Crystal record: SrAu8Ag3 (Cm)

The starting structure is a calculated one from the Alexandria database (agm005984327).

How was it computed?
Our DFT code relaxed the cell in r2SCAN, with our DFT code's soft PAW datasets, plane waves to 500 eV, Gaussian smearing of 0.1 eV. A copy was also relaxed with PBEsol (our DFT code) and the machine-learned potential MACE-MPA-0.

Computing times, on virtual CPUs of a shared AMD EPYC server
Method | k-points | One run
r2SCAN (our DFT code) | 7×7×4 | 2.5 min on 2 CPUs
r2SCAN (VASP) | 7×7×4 | not given
PBEsol (our DFT code) | 7×7×4 | 1.7 min on 2 CPUs
r2SCAN+rVV10 (VASP) | 7×7×4 | not given
HSE06 (our DFT code) | 7×7×4 | 97 s on 12 CPUs
MACE-MPA-0 | n/a | under 1 s on 1 CPU
One run is the wall time to compute the 12-atom cell from scratch, at fixed geometry with those k-points, plus any analysis of its bands, orbitals and charges, which differs between methods.

To within 0.02 Å, the relaxed crystal has the higher symmetry R3m. In a test of crystals so near a higher symmetry, about one in twenty had stopped over 1 meV per atom short of its minimum. The density of states is a broadened average over interpolated bands, and can be 20% or more from the value at the Fermi level itself.

Where are the atoms?
data_SrAu8Ag3
_symmetry_space_group_name_H-M 'Cm'
_symmetry_Int_Tables_number 8
_cell_length_a 9.535
_cell_length_b 5.498
_cell_length_c 9.651
_cell_angle_alpha 90
_cell_angle_beta 109.34
_cell_angle_gamma 90
loop_
_atom_site_label
_atom_site_fract_x
_atom_site_fract_y
_atom_site_fract_z
Sr1 0.9993 0 0.9978
Ag1 0.8696 0 0.6064
Ag2 0.5024 0 0.5099
Ag3 0.3944 0 0.1825
Au1 0.6867 0 0.0596
Au2 0.1861 0 0.5586
Au3 0.4345 0 0.8024
Au4 0.1834 0.251 0.802
Au5 0.9373 0 0.3138
Au6 0.1887 0.2513 0.3141

What does the calculation predict?
Formation energy (eV/atom): r2SCAN gives −0.220, PBEsol gives −0.166, MACE-MPA-0 gives −0.193
Bulk modulus (GPa): PBEsol gives 108
Density of states within 0.4 eV of E_F (states/eV per atom): r2SCAN gives 0.26, PBEsol gives 0.27
Shear modulus (GPa): PBEsol gives 32

What is known of its stability?
At 0 K, PBEsol finds no imaginary vibration at the zone centre, though MACE-MPA-0 finds almost no stiffness against one strain.